Orthorhombic CdIrSn2 from first principles

CdIrSn2 was derived from CaIrSn2 (Cmcm) by replacing Ca by Cd.

Structure relaxed by r2SCAN in the program VASP. Relaxed separately: PBEsol (VASP) and the machine-learned potential PET-OMat-S.

Computing times, on virtual CPUs of a shared Intel Xeon server
Method | k-points | One run
r2SCAN (VASP) | 9×9×5 | not given
PBEsol (VASP) | 9×9×5 | not given
rMGGAC (VASP) | 9×9×5 | not given
SCAN (GPAW) | 9×9×5 | 4.3 min on 8 CPUs
HSE06 (VASP) | 8×8×4 | not given
PET-OMat-S | n/a | under 1 s on 1 CPU
One run is the wall time to compute the 8-atom cell from scratch, at fixed geometry with those k-points, plus any analysis of its bands, orbitals and charges, which differs between methods. HSE06 (VASP) takes its exact exchange from every second k-point along each axis.

Optical values are for the mean permittivity over polarisations, from direct transitions, broadened by 0.1 eV or more, and lack excitons, local fields and phonons. They have a k-mesh of their own (14×14×8), which can leave them a few per cent off. Free electrons have Gaussian fillings of 0.2 eV here, and an assumed damping of 0.1 eV. In tests on known metals, the reflectance of orange or red light was typically 5 points off, but up to 30 in coloured ones such as copper and gold. In tests on known crystals, the index and extinction at 193 nm were typically 0.1 off, and at times 0.6. The density of states is a broadened average over interpolated bands, and can be 20% or more from the value at the Fermi level itself.

Formation energy (eV/atom): r2SCAN gives −0.171, PBEsol gives −0.190, PET-OMat-S gives −0.160
Volume per atom (Å³): r2SCAN gives 20.97, PBEsol gives 20.54, PET-OMat-S gives 21.56
Reflectance at 589 nm (%): r2SCAN gives 52.9, PBEsol gives 54.4
Refractive index at 589 nm: r2SCAN gives 3.71, PBEsol gives 3.58
Extinction coefficient at 193 nm: r2SCAN gives 2.48, PBEsol gives 2.37
Bulk modulus (GPa): PET-OMat-S gives 90
Density of states at E_F (states/eV per atom): r2SCAN gives 0.32, PBEsol gives 0.34

It has no band gap in r2SCAN, and the states at the Fermi level are mainly Ir d and Sn p. It has none in HSE06 either.

At 0 K, PET-OMat-S finds no imaginary vibration in a supercell of 64 atoms.

The crystal is orthorhombic (Cmcm). Its primitive cell in extended XYZ format, in Å:
8
Lattice="-4.969 0 2.0528 4.969 0 2.0528 0 8.2214 0" pbc="T T T"
Cd -4.297 2.055 2.053
Cd 4.297 6.166 2.053
Sn -1.415 0.378 2.053
Sn 1.415 7.843 2.053
Sn 1.415 4.489 2.053
Sn -1.415 3.732 2.053
Ir 2.818 2.055 2.053
Ir -2.818 6.166 2.053